Relaxed structures: CoPt6Ni5

Films of CoPt6Ni5 with (010) faces were cut to different thicknesses. Each has the bulk's composition, and bare surfaces. Indices refer to the conventional cell of the ordered crystal (Cmmm). On the tetragonal axes of the simpler crystal in which Co and Ni aren't told apart, (010) is of the type {110}. The in-plane lattice was held at the bulk's, and all atoms relaxed.

CoPt6Ni5 (Cmmm), spin-polarized, relaxed in r2SCAN:
{"group": "Cmmm", "cell": {"a": 3.826, "b": 11.475, "c": 7.203}, "sites": [["Co", "2a", 0, 0, 0], ["Ni", "2d", 0, 0, 0.5], ["Ni", "4i", 0, 0.3352, 0], ["Ni", "4j", 0, 0.3348, 0.5], ["Pt", "4l", 0, 0.5, 0.2508], ["Pt", "8n", 0, 0.1672, 0.25]]}

The (010) surface of CoPt6Ni5 (Cmmm), 5.7 Å film, spin-polarized, relaxed in PBEsol:
12
Lattice="7.1772 0 0 0 3.7833 0 0 0 16.7963" pbc="T T F"
Pt 1.8 1.892 6.539
Pt 5.377 1.892 6.539
Ni 0 0 6.61
Ni 3.589 0 6.594
Pt 1.799 0 8.398
Pt 5.378 0 8.398
Co 0 1.892 8.398
Ni 3.589 1.892 8.398
Ni 0 0 10.187
Ni 3.589 0 10.203
Pt 1.8 1.892 10.257
Pt 5.377 1.892 10.257

The (010) surface of CoPt6Ni5 (Cmmm), 5.7 Å film, spin-polarized, relaxed in r2SCAN:
12
Lattice="7.203 0 0 0 3.8256 0 0 0 16.7963" pbc="T T F"
Pt 1.811 1.913 6.514
Pt 5.392 1.913 6.514
Ni 0 0 6.596
Ni 3.601 0 6.585
Pt 1.803 0 8.398
Pt 5.4 0 8.398
Co 0 1.913 8.398
Ni 3.601 1.913 8.398
Ni 0 0 10.2
Ni 3.601 0 10.211
Pt 1.811 1.913 10.282
Pt 5.392 1.913 10.282

The (010) surface of CoPt6Ni5 (Cmmm), 11.4 Å film, spin-polarized, relaxed in PBEsol:
24
Lattice="7.1772 0 0 0 3.7833 0 0 0 22.4846" pbc="T T F"
Pt 1.821 1.892 6.53
Pt 5.356 1.892 6.53
Ni 0 0 6.623
Ni 3.589 0 6.619
Co 0 1.892 8.335
Pt 1.791 0 8.406
Pt 5.387 0 8.406
Ni 3.589 1.892 8.404
Ni 0 0 10.276
Ni 3.589 0 10.292
Pt 1.783 1.892 10.294
Pt 5.395 1.892 10.294
Pt 1.783 0 12.191
Pt 5.395 0 12.191
Ni 0 1.892 12.209
Ni 3.589 1.892 12.192
Co 0 0 14.149
Ni 3.589 0 14.081
Pt 1.791 1.892 14.079
Pt 5.387 1.892 14.079
Ni 0 1.892 15.861
Ni 3.589 1.892 15.865
Pt 1.821 0 15.955
Pt 5.356 0 15.955

The (010) surface of CoPt6Ni5 (Cmmm), 11.4 Å film, spin-polarized, relaxed in r2SCAN:
24
Lattice="7.203 0 0 0 3.8256 0 0 0 22.4846" pbc="T T F"
Pt 1.825 1.913 6.496
Pt 5.378 1.913 6.496
Ni 0 0 6.592
Ni 3.601 0 6.558
Co 0 1.913 8.335
Pt 1.811 0 8.379
Pt 5.392 0 8.379
Ni 3.601 1.913 8.377
Ni 0 0 10.277
Ni 3.601 0 10.288
Pt 1.798 1.913 10.29
Pt 5.405 1.913 10.29
Pt 1.798 0 12.194
Pt 5.405 0 12.194
Ni 0 1.913 12.207
Ni 3.601 1.913 12.197
Ni 3.601 0 14.108
Pt 1.811 1.913 14.106
Pt 5.392 1.913 14.106
Co 0 0 14.15
Ni 0 1.913 15.893
Ni 3.601 1.913 15.927
Pt 1.825 0 15.989
Pt 5.378 0 15.989

The (010) surface of CoPt6Ni5 (Cmmm), 17.1 Å film, spin-polarized, relaxed in PBEsol:
36
Lattice="7.1772 0 0 0 3.7833 0 0 0 28.1729" pbc="T T F"
Pt 1.824 1.892 6.53
Pt 5.353 1.892 6.53
Ni 0 0 6.621
Ni 3.589 0 6.621
Co 0 1.892 8.331
Pt 1.788 0 8.406
Pt 5.39 0 8.406
Ni 3.589 1.892 8.406
Ni 0 0 10.282
Ni 3.589 0 10.289
Pt 1.78 1.892 10.29
Pt 5.397 1.892 10.29
Pt 1.793 0 12.184
Pt 5.384 0 12.184
Ni 0 1.892 12.225
Ni 3.589 1.892 12.201
Co 0 0 14.086
Ni 3.589 0 14.086
Pt 1.793 1.892 14.086
Pt 5.384 1.892 14.086
Ni 0 1.892 15.948
Pt 1.793 0 15.989
Pt 5.384 0 15.989
Ni 3.589 1.892 15.971
Ni 0 0 17.891
Ni 3.589 0 17.884
Pt 1.78 1.892 17.883
Pt 5.397 1.892 17.883
Pt 1.788 0 19.767
Pt 5.39 0 19.767
Co 0 1.892 19.842
Ni 3.589 1.892 19.767
Ni 0 0 21.552
Ni 3.589 0 21.552
Pt 1.824 1.892 21.643
Pt 5.353 1.892 21.643

The (010) surface of CoPt6Ni5 (Cmmm), 17.1 Å film, spin-polarized, relaxed in r2SCAN:
36
Lattice="7.203 0 0 0 3.8256 0 0 0 28.1729" pbc="T T F"
Ni 3.601 0 6.532
Pt 1.827 1.913 6.465
Pt 5.376 1.913 6.465
Ni 0 0 6.562
Co 0 1.913 8.301
Ni 3.601 1.913 8.35
Pt 1.807 0 8.351
Pt 5.396 0 8.351
Ni 0 0 10.257
Ni 3.601 0 10.26
Pt 1.798 1.913 10.263
Pt 5.405 1.913 10.263
Pt 1.8 0 12.168
Pt 5.403 0 12.168
Ni 0 1.913 12.199
Ni 3.601 1.913 12.188
Co 0 0 14.086
Ni 3.601 0 14.086
Pt 1.811 1.913 14.086
Pt 5.392 1.913 14.086
Pt 1.8 0 16.004
Pt 5.403 0 16.004
Ni 0 1.913 15.974
Ni 3.601 1.913 15.985
Ni 0 0 17.916
Ni 3.601 0 17.913
Pt 1.798 1.913 17.91
Pt 5.405 1.913 17.91
Pt 1.807 0 19.822
Pt 5.396 0 19.822
Ni 3.601 1.913 19.823
Co 0 1.913 19.872
Ni 0 0 21.611
Ni 3.601 0 21.641
Pt 1.827 1.913 21.708
Pt 5.376 1.913 21.708
